Relaxed structures: NbWAl10

One point defect at a time was put into NbWAl10: Al vacancy (site 3 of 5); Al vacancy (site 4 of 5). The perfect cell has 36 atoms. Its lattice was held, and the atoms relaxed.

A neutral Al vacancy (site 4 of 5) in NbWAl10 (P312), 36-atom cell, relaxed in PBE (VASP):
{"group": "R32", "cell": {"a": 8.579, "c": 26.92}, "sites": [["Al", "6c", 0, 0, 0.333], ["Al", "9d", 0, 0.3231, 0], ["Al", "9e", 0, 0.3351, 0.5], ["Al", "9e", 0, 0.6671, 0.5], ["Al", "18f", 0.1051, 0.8845, 0.9195], ["Al", "18f", 0.1086, 0.8846, 0.5844], ["Al", "18f", 0.109, 0.5534, 0.9168], ["Nb", "3b", 0, 0, 0.5], ["Nb", "6c", 0, 0, 0.1656], ["W", "9d", 0, 0.6507, 0]]}
